Relaxed structures: LiRuCl6

In LiRuCl6, every Ru atom was replaced by Fe or Os. Each began in the structure of LiRuCl6, and the atoms and the lattice relaxed within its symmetry.

LiFeCl6 (P-1), spin-polarized, relaxed in r2SCAN:
{"group": "P-1", "cell": {"a": 6.015, "b": 6.022, "c": 6.459, "alpha": 90.11, "beta": 117.65, "gamma": 119.93}, "sites": [["Cl", "2i", 0.1516, 0.4297, 0.2642], ["Cl", "2i", 0.167, 0.2799, 0.7362], ["Cl", "2i", 0.4559, 0.8869, 0.7348], ["Fe", "1g", 0, 0.5, 0.5], ["Li", "1a", 0, 0, 0]]}

LiOsCl6 (P-1), spin-polarized, relaxed in r2SCAN:
{"group": "P-1", "cell": {"a": 6.132, "b": 6.14, "c": 6.608, "alpha": 90.18, "beta": 117.52, "gamma": 119.85}, "sites": [["Cl", "2i", 0.1519, 0.4238, 0.2625], ["Cl", "2i", 0.1616, 0.2728, 0.7369], ["Cl", "2i", 0.4635, 0.888, 0.7373], ["Li", "1a", 0, 0, 0], ["Os", "1g", 0, 0.5, 0.5]]}

LiFeCl6 (P-1), held on the lattice of LiRuCl6, spin-polarized, relaxed in PBEsol:
{"group": "P-1", "cell": {"a": 5.98, "b": 6.003, "c": 6.405, "alpha": 90.49, "beta": 117.51, "gamma": 119.61}, "sites": [["Cl", "2i", 0.1521, 0.4316, 0.2634], ["Cl", "2i", 0.1706, 0.2835, 0.7354], ["Cl", "2i", 0.4511, 0.8859, 0.7333], ["Fe", "1g", 0, 0.5, 0.5], ["Li", "1a", 0, 0, 0]]}
